Relaxed structures: MoSeTe

In MoSeTe, every Mo atom was replaced by Nb or W. Each began in the structure of MoSeTe, and the atoms and the lattice relaxed within its symmetry.

NbSeTe (P-3m1), held on the lattice of MoSeTe, relaxed in PBE+D3(BJ) (VASP):
{"group": "P-3m1", "cell": {"a": 3.386, "c": 13.224}, "sites": [["Nb", "2d", "1/3", "2/3", 0.2663], ["Se", "2d", "1/3", "2/3", 0.6079], ["Te", "2d", "1/3", "2/3", 0.8835]]}
